Relaxed structures: TiTaSi2

Films of TiTaSi2 with (11-20) faces were cut to different thicknesses. Each has the bulk's composition, and bare surfaces. Indices refer to the conventional cell of the ordered crystal (R-3m). On the cubic axes of the simpler crystal in which Ti and Ta aren't told apart, (11-20) is of the type {110}. The in-plane lattice was held at the bulk's, and all atoms relaxed.

The (11-20) surface of TiTaSi2 (R-3m), 3.6 Å film, relaxed in PBE (VASP):
8
Lattice="6.3179 0 0 -2.0539 5.8915 0 0 0 14.8011" pbc="T T F"
Si 1.058 1.568 6.21
Si 3.206 4.324 6.21
Ti 3.159 0 6.878
Ta -1.027 2.946 7.021
Ta 0 0 7.78
Ti 2.132 2.946 7.923
Si 4.233 1.378 8.591
Si 0.031 4.513 8.591

The (11-20) surface of TiTaSi2 (R-3m), 5.4 Å film, relaxed in PBE (VASP):
12
Lattice="6.3179 0 0 -2.0539 5.8915 0 0 0 16.6021" pbc="T T F"
Si 1.03 1.482 6.306
Si 3.234 4.41 6.306
Ti 3.159 0 6.523
Ta -1.027 2.946 6.884
Ta 0 0 8.301
Si 4.099 1.321 8.301
Ti 2.132 2.946 8.301
Si 0.165 4.571 8.301
Ta -1.027 2.946 9.718
Ti 3.159 0 10.079
Si 1.03 1.482 10.296
Si 3.234 4.41 10.296

The (11-20) surface of TiTaSi2 (R-3m), 7.2 Å film, relaxed in PBE (VASP):
16
Lattice="6.3179 0 0 -2.0539 5.8915 0 0 0 18.4032" pbc="T T F"
Si 1.021 1.52 6.231
Si 3.243 4.372 6.231
Ti 3.159 0 6.82
Ta -1.027 2.946 6.935
Ta 0 0 8.072
Ti 2.132 2.946 8.095
Si 4.186 1.45 8.533
Si 0.078 4.442 8.533
Si 1.105 1.496 9.87
Si 3.159 4.396 9.87
Ti 3.159 0 10.308
Ta -1.027 2.946 10.331
Ta 0 0 11.468
Ti 2.132 2.946 11.583
Si 4.27 1.426 12.173
Si -0.006 4.465 12.173
